KCu2AsO4 (I222)

This crystal was built from KAg2AsO4 (I222) by replacing Ag by Cu.

Structure relaxed by PBEsol in the program VASP. Also run on that structure: local-orbital PBEsol+U+D3(BJ) (SIESTA; U = 5.5 eV on Cu 3d). Relaxed separately: the hybrid HSE06 (VASP) and the machine-learned potential MACE-MPA-0.

Computing times, on virtual CPUs of a shared Intel Xeon server
Method | k-points | One run
PBEsol (VASP) | 6×6×6 | not given
PBEsol+U+D3(BJ) (SIESTA) | 6×6×6 | 79 s on 2 CPUs
rMS-RPBEl (VASP) | 6×6×6 | not given
HSE12s (VASP) | 3×3×3 | not given
HSE06 (VASP) | 3×3×3 | not given
MACE-MPA-0 | n/a | under 1 s on 1 CPU
One run is the wall time to compute the 8-atom cell from scratch, at fixed geometry with those k-points, plus any analysis of its bands, orbitals and charges, which differs between methods. Semilocal runs correct the energies, forces and stresses of HSE06 (VASP) for a coarse k-mesh, and a single run's time leaves them out.

The HSE06 k-mesh is coarse, which can put its gap about 0.1 eV off.

Property | PBEsol | HSE06 | PBEsol+U+D3(BJ) | MACE-MPA-0
Band gap (eV) | 0.14 | 1.86 | 0.42 | n/a
Formation energy (eV/atom) | −1.079 | −1.158 | n/a | −1.169
Volume per atom (Å³) | 13.82 | 14.60 | n/a | 15.48
Harmonic-mean electron mass (m_e) | n/a | 0.493 | 0.500 | n/a
Harmonic-mean hole mass (m_e) | n/a | 1.28 | 1.14 | n/a
Highest TO phonon at Γ (cm⁻¹) | 713 | n/a | n/a | 687

rMS-RPBEl in the program VASP disagrees on the volume per atom, giving 16.71 Å³.

At 0 K, PBEsol finds almost no stiffness against one strain.

data_KCu2AsO4
_symmetry_space_group_name_H-M 'I222'
_symmetry_Int_Tables_number 23
_cell_length_a 5.256
_cell_length_b 5.913
_cell_length_c 7.117
_cell_angle_alpha 90
_cell_angle_beta 90
_cell_angle_gamma 90
loop_
_atom_site_label
_atom_site_fract_x
_atom_site_fract_y
_atom_site_fract_z
O1 0.1895 0.1639 0.3523
K1 0 0 0
As1 0 0 0.5
Cu1 0 0.5 0.1793

K has 8 O at 2.78 to 2.87 Å; As has 4 O at 1.74 Å.